Relaxed structures: V7Ir

In V7Ir, every V atom was replaced by Cr, Nb, Mo or Hf. Each began in the structure of V7Ir, and the atoms and the lattice relaxed within its symmetry.

Cr7Ir (I4/mmm), spin-polarized, relaxed in PBEsol (our DFT code) (doubtful):
{"group": "I4/mmm", "cell": {"a": 4.013, "c": 11.566}, "sites": [["Cr", "2a", 0, 0, 0], ["Cr", "4e", 0, 0, 0.2501], ["Cr", "8g", 0, 0.5, 0.1329], ["Ir", "2b", 0, 0, 0.5]]}

Nb7Ir (I4/mmm), relaxed in PBEsol (our DFT code):
{"group": "I4/mmm", "cell": {"a": 4.57, "c": 12.974}, "sites": [["Ir", "2b", 0, 0, 0.5], ["Nb", "2a", 0, 0, 0], ["Nb", "4e", 0, 0, 0.2475], ["Nb", "8g", 0, 0.5, 0.1239]]}

Nb7Ir (I4/mmm), relaxed in HSE06 (our DFT code):
{"group": "I4/mmm", "cell": {"a": 4.582, "c": 13.066}, "sites": [["Ir", "2b", 0, 0, 0.5], ["Nb", "2a", 0, 0, 0], ["Nb", "4e", 0, 0, 0.2465], ["Nb", "8g", 0, 0.5, 0.1234]]}

Mo7Ir (I4/mmm), relaxed in PBEsol (our DFT code):
{"group": "I4/mmm", "cell": {"a": 4.413, "c": 12.48}, "sites": [["Ir", "2b", 0, 0, 0.5], ["Mo", "2a", 0, 0, 0], ["Mo", "4e", 0, 0, 0.2498], ["Mo", "8g", 0, 0.5, 0.1288]]}

Mo7Ir (I4/mmm), relaxed in HSE06 (our DFT code):
{"group": "I4/mmm", "cell": {"a": 4.412, "c": 12.528}, "sites": [["Ir", "2b", 0, 0, 0.5], ["Mo", "2a", 0, 0, 0], ["Mo", "4e", 0, 0, 0.2502], ["Mo", "8g", 0, 0.5, 0.1286]]}

Hf7Ir (I4/mmm), unstable to distortion according to a learned potential, relaxed in PBEsol (our DFT code):
{"group": "I4/mmm", "cell": {"a": 4.801, "c": 13.865}, "sites": [["Hf", "2a", 0, 0, 0], ["Hf", "4e", 0, 0, 0.2429], ["Hf", "8g", 0, 0.5, 0.1131], ["Ir", "2b", 0, 0, 0.5]]}

Hf7Ir (I4/mmm), unstable to distortion according to a learned potential, relaxed in SG4 (VASP):
{"group": "I4/mmm", "cell": {"a": 4.805, "c": 13.889}, "sites": [["Hf", "2a", 0, 0, 0], ["Hf", "4e", 0, 0, 0.243], ["Hf", "8g", 0, 0.5, 0.1128], ["Ir", "2b", 0, 0, 0.5]]}

Hf7Ir (I4/mmm), unstable to distortion according to a learned potential, relaxed in HSE06 (our DFT code):
{"group": "I4/mmm", "cell": {"a": 4.868, "c": 14.074}, "sites": [["Hf", "2a", 0, 0, 0], ["Hf", "4e", 0, 0, 0.2421], ["Hf", "8g", 0, 0.5, 0.1115], ["Ir", "2b", 0, 0, 0.5]]}

Nb7Ir (I4/mmm), held on the lattice of V7Ir, relaxed in r2SCAN (our DFT code):
{"group": "I4/mmm", "cell": {"a": 4.209, "c": 11.924}, "sites": [["Ir", "2b", 0, 0, 0.5], ["Nb", "2a", 0, 0, 0], ["Nb", "4e", 0, 0, 0.2497], ["Nb", "8g", 0, 0.5, 0.1254]]}

Nb7Ir (I4/mmm), held on the lattice of V7Ir, relaxed in PBEsol (our DFT code):
{"group": "I4/mmm", "cell": {"a": 4.181, "c": 11.845}, "sites": [["Ir", "2b", 0, 0, 0.5], ["Nb", "2a", 0, 0, 0], ["Nb", "4e", 0, 0, 0.2497], ["Nb", "8g", 0, 0.5, 0.1256]]}

Nb7Ir (I4/mmm), held on the lattice of V7Ir, relaxed in HSE06 (our DFT code):
{"group": "I4/mmm", "cell": {"a": 4.189, "c": 11.835}, "sites": [["Ir", "2b", 0, 0, 0.5], ["Nb", "2a", 0, 0, 0], ["Nb", "4e", 0, 0, 0.2496], ["Nb", "8g", 0, 0.5, 0.1254]]}
